Relaxed structures: Hf2SnSSe5

Biaxial strain was applied to Hf2SnSSe5 in the (0001) plane. Positive strain is tensile. The atoms and the rest of the lattice relaxed, so that the only stress is the imposed one.

Hf2SnSSe5 (P3m1), relaxed in HSE06+D3 (VASP):
{"group": "P3m1", "cell": {"a": 3.741, "c": 18.932}, "sites": [["Hf", "1b", "1/3", "2/3", 0.6622], ["Hf", "1b", "1/3", "2/3", 0.9984], ["S", "1a", 0, 0, 0.5908], ["Se", "1a", 0, 0, 0.2517], ["Se", "1a", 0, 0, 0.9164], ["Se", "1c", "2/3", "1/3", 0.0806], ["Se", "1c", "2/3", "1/3", 0.4191], ["Se", "1c", "2/3", "1/3", 0.7454], ["Sn", "1b", "1/3", "2/3", 0.3354]]}

Hf2SnSSe5 (P3m1), relaxed in rev-vdW-DF2 (VASP):
{"group": "P3m1", "cell": {"a": 3.753, "c": 18.409}, "sites": [["Hf", "1b", "1/3", "2/3", 0.6622], ["Hf", "1b", "1/3", "2/3", 0.9978], ["S", "1a", 0, 0, 0.5883], ["Se", "1a", 0, 0, 0.2469], ["Se", "1a", 0, 0, 0.9124], ["Se", "1c", "2/3", "1/3", 0.0834], ["Se", "1c", "2/3", "1/3", 0.4243], ["Se", "1c", "2/3", "1/3", 0.7491], ["Sn", "1b", "1/3", "2/3", 0.3356]]}

Hf2SnSSe5 (P3m1), -2% biaxial strain in the (0001) plane, relaxed in HSE06+D3 (VASP):
{"group": "P3m1", "cell": {"a": 3.666, "c": 19.104}, "sites": [["Hf", "1b", "1/3", "2/3", 0.6626], ["Hf", "1b", "1/3", "2/3", 0.9983], ["S", "1a", 0, 0, 0.5899], ["Se", "1a", 0, 0, 0.251], ["Se", "1a", 0, 0, 0.9153], ["Se", "1c", "2/3", "1/3", 0.0814], ["Se", "1c", "2/3", "1/3", 0.4196], ["Se", "1c", "2/3", "1/3", 0.7466], ["Sn", "1b", "1/3", "2/3", 0.3353]]}

Hf2SnSSe5 (P3m1), -2% biaxial strain in the (0001) plane, relaxed in rev-vdW-DF2 (VASP):
{"group": "P3m1", "cell": {"a": 3.678, "c": 18.596}, "sites": [["Hf", "1b", "1/3", "2/3", 0.6625], ["Hf", "1b", "1/3", "2/3", 0.9976], ["S", "1a", 0, 0, 0.5872], ["Se", "1a", 0, 0, 0.2467], ["Se", "1a", 0, 0, 0.9113], ["Se", "1c", "2/3", "1/3", 0.084], ["Se", "1c", "2/3", "1/3", 0.4249], ["Se", "1c", "2/3", "1/3", 0.7501], ["Sn", "1b", "1/3", "2/3", 0.3358]]}

Hf2SnSSe5 (P3m1), -2% biaxial strain in the (0001) plane, relaxed in r2SCAN+D3(BJ) (VASP):
{"group": "P3m1", "cell": {"a": 3.674, "c": 18.7}, "sites": [["Hf", "1b", "1/3", "2/3", 0.6622], ["Hf", "1b", "1/3", "2/3", 0.9979], ["S", "1a", 0, 0, 0.5881], ["Se", "1a", 0, 0, 0.2492], ["Se", "1a", 0, 0, 0.9133], ["Se", "1c", "2/3", "1/3", 0.0827], ["Se", "1c", "2/3", "1/3", 0.4227], ["Se", "1c", "2/3", "1/3", 0.748], ["Sn", "1b", "1/3", "2/3", 0.336]]}

Hf2SnSSe5 (P3m1), -1% biaxial strain in the (0001) plane, relaxed in HSE06+D3 (VASP):
{"group": "P3m1", "cell": {"a": 3.704, "c": 19.019}, "sites": [["Hf", "1b", "1/3", "2/3", 0.6624], ["Hf", "1b", "1/3", "2/3", 0.9984], ["S", "1a", 0, 0, 0.5903], ["Se", "1a", 0, 0, 0.2514], ["Se", "1a", 0, 0, 0.9158], ["Se", "1c", "2/3", "1/3", 0.081], ["Se", "1c", "2/3", "1/3", 0.4194], ["Se", "1c", "2/3", "1/3", 0.746], ["Sn", "1b", "1/3", "2/3", 0.3354]]}

Hf2SnSSe5 (P3m1), -1% biaxial strain in the (0001) plane, relaxed in rev-vdW-DF2 (VASP):
{"group": "P3m1", "cell": {"a": 3.716, "c": 18.513}, "sites": [["Hf", "1b", "1/3", "2/3", 0.6624], ["Hf", "1b", "1/3", "2/3", 0.9977], ["S", "1a", 0, 0, 0.5878], ["Se", "1a", 0, 0, 0.2468], ["Se", "1a", 0, 0, 0.9119], ["Se", "1c", "2/3", "1/3", 0.0837], ["Se", "1c", "2/3", "1/3", 0.4245], ["Se", "1c", "2/3", "1/3", 0.7496], ["Sn", "1b", "1/3", "2/3", 0.3356]]}

Hf2SnSSe5 (P3m1), -1% biaxial strain in the (0001) plane, relaxed in r2SCAN+D3(BJ) (VASP):
{"group": "P3m1", "cell": {"a": 3.711, "c": 18.612}, "sites": [["Hf", "1b", "1/3", "2/3", 0.6621], ["Hf", "1b", "1/3", "2/3", 0.998], ["S", "1a", 0, 0, 0.5886], ["Se", "1a", 0, 0, 0.2495], ["Se", "1a", 0, 0, 0.9138], ["Se", "1c", "2/3", "1/3", 0.0823], ["Se", "1c", "2/3", "1/3", 0.4225], ["Se", "1c", "2/3", "1/3", 0.7475], ["Sn", "1b", "1/3", "2/3", 0.336]]}

Hf2SnSSe5 (P3m1), +1% biaxial strain in the (0001) plane, relaxed in HSE06+D3 (VASP):
{"group": "P3m1", "cell": {"a": 3.779, "c": 18.835}, "sites": [["Hf", "1b", "1/3", "2/3", 0.6621], ["Hf", "1b", "1/3", "2/3", 0.9985], ["S", "1a", 0, 0, 0.5913], ["Se", "1a", 0, 0, 0.2519], ["Se", "1a", 0, 0, 0.9169], ["Se", "1c", "2/3", "1/3", 0.0802], ["Se", "1c", "2/3", "1/3", 0.4189], ["Se", "1c", "2/3", "1/3", 0.7449], ["Sn", "1b", "1/3", "2/3", 0.3354]]}

Hf2SnSSe5 (P3m1), +1% biaxial strain in the (0001) plane, relaxed in rev-vdW-DF2 (VASP):
{"group": "P3m1", "cell": {"a": 3.791, "c": 18.308}, "sites": [["Hf", "1b", "1/3", "2/3", 0.662], ["Hf", "1b", "1/3", "2/3", 0.998], ["S", "1a", 0, 0, 0.5887], ["Se", "1a", 0, 0, 0.247], ["Se", "1a", 0, 0, 0.913], ["Se", "1c", "2/3", "1/3", 0.0831], ["Se", "1c", "2/3", "1/3", 0.4241], ["Se", "1c", "2/3", "1/3", 0.7485], ["Sn", "1b", "1/3", "2/3", 0.3356]]}

Hf2SnSSe5 (P3m1), +1% biaxial strain in the (0001) plane, relaxed in r2SCAN+D3(BJ) (VASP):
{"group": "P3m1", "cell": {"a": 3.786, "c": 18.407}, "sites": [["Hf", "1b", "1/3", "2/3", 0.6618], ["Hf", "1b", "1/3", "2/3", 0.998], ["S", "1a", 0, 0, 0.5894], ["Se", "1a", 0, 0, 0.2499], ["Se", "1a", 0, 0, 0.9146], ["Se", "1c", "2/3", "1/3", 0.0815], ["Se", "1c", "2/3", "1/3", 0.4223], ["Se", "1c", "2/3", "1/3", 0.7465], ["Sn", "1b", "1/3", "2/3", 0.3361]]}

Hf2SnSSe5 (P3m1), +2% biaxial strain in the (0001) plane, relaxed in HSE06+D3 (VASP):
{"group": "P3m1", "cell": {"a": 3.816, "c": 18.745}, "sites": [["Hf", "1b", "1/3", "2/3", 0.6619], ["Hf", "1b", "1/3", "2/3", 0.9986], ["S", "1a", 0, 0, 0.5918], ["Se", "1a", 0, 0, 0.2522], ["Se", "1a", 0, 0, 0.9175], ["Se", "1c", "2/3", "1/3", 0.0798], ["Se", "1c", "2/3", "1/3", 0.4186], ["Se", "1c", "2/3", "1/3", 0.7442], ["Sn", "1b", "1/3", "2/3", 0.3354]]}

Hf2SnSSe5 (P3m1), +2% biaxial strain in the (0001) plane, relaxed in rev-vdW-DF2 (VASP):
{"group": "P3m1", "cell": {"a": 3.828, "c": 18.201}, "sites": [["Hf", "1b", "1/3", "2/3", 0.6619], ["Hf", "1b", "1/3", "2/3", 0.9981], ["S", "1a", 0, 0, 0.5892], ["Se", "1a", 0, 0, 0.247], ["Se", "1a", 0, 0, 0.9136], ["Se", "1c", "2/3", "1/3", 0.0829], ["Se", "1c", "2/3", "1/3", 0.4239], ["Se", "1c", "2/3", "1/3", 0.748], ["Sn", "1b", "1/3", "2/3", 0.3355]]}

Hf2SnSSe5 (P3m1), +2% biaxial strain in the (0001) plane, relaxed in r2SCAN+D3(BJ) (VASP):
{"group": "P3m1", "cell": {"a": 3.824, "c": 18.314}, "sites": [["Hf", "1b", "1/3", "2/3", 0.6616], ["Hf", "1b", "1/3", "2/3", 0.9982], ["S", "1a", 0, 0, 0.59], ["Se", "1a", 0, 0, 0.25], ["Se", "1a", 0, 0, 0.9153], ["Se", "1c", "2/3", "1/3", 0.0812], ["Se", "1c", "2/3", "1/3", 0.4219], ["Se", "1c", "2/3", "1/3", 0.7458], ["Sn", "1b", "1/3", "2/3", 0.336]]}

Hf2SnSSe5 (P3m1), +2% biaxial strain in the (0001) plane, other dimensions held, relaxed in HSE06+D3 (VASP):
{"group": "P3m1", "cell": {"a": 3.816, "c": 18.948}, "sites": [["Hf", "1b", "1/3", "2/3", 0.6622], ["Hf", "1b", "1/3", "2/3", 0.9983], ["S", "1a", 0, 0, 0.5928], ["Se", "1a", 0, 0, 0.2531], ["Se", "1a", 0, 0, 0.918], ["Se", "1c", "2/3", "1/3", 0.0787], ["Se", "1c", "2/3", "1/3", 0.4178], ["Se", "1c", "2/3", "1/3", 0.7437], ["Sn", "1b", "1/3", "2/3", 0.3354]]}

Hf2SnSSe5 (P3m1), +2% biaxial strain in the (0001) plane, other dimensions held, relaxed in rev-vdW-DF2 (VASP):
{"group": "P3m1", "cell": {"a": 3.828, "c": 18.409}, "sites": [["Hf", "1b", "1/3", "2/3", 0.6622], ["Hf", "1b", "1/3", "2/3", 0.998], ["S", "1a", 0, 0, 0.5903], ["Se", "1a", 0, 0, 0.2478], ["Se", "1a", 0, 0, 0.9143], ["Se", "1c", "2/3", "1/3", 0.0819], ["Se", "1c", "2/3", "1/3", 0.4229], ["Se", "1c", "2/3", "1/3", 0.7474], ["Sn", "1b", "1/3", "2/3", 0.3353]]}

Hf2SnSSe5 (P3m1), +2% biaxial strain in the (0001) plane, other dimensions held, relaxed in r2SCAN+D3(BJ) (VASP):
{"group": "P3m1", "cell": {"a": 3.824, "c": 18.516}, "sites": [["Hf", "1b", "1/3", "2/3", 0.6619], ["Hf", "1b", "1/3", "2/3", 0.9981], ["S", "1a", 0, 0, 0.591], ["Se", "1a", 0, 0, 0.2507], ["Se", "1a", 0, 0, 0.916], ["Se", "1c", "2/3", "1/3", 0.0803], ["Se", "1c", "2/3", "1/3", 0.4209], ["Se", "1c", "2/3", "1/3", 0.7453], ["Sn", "1b", "1/3", "2/3", 0.3358]]}
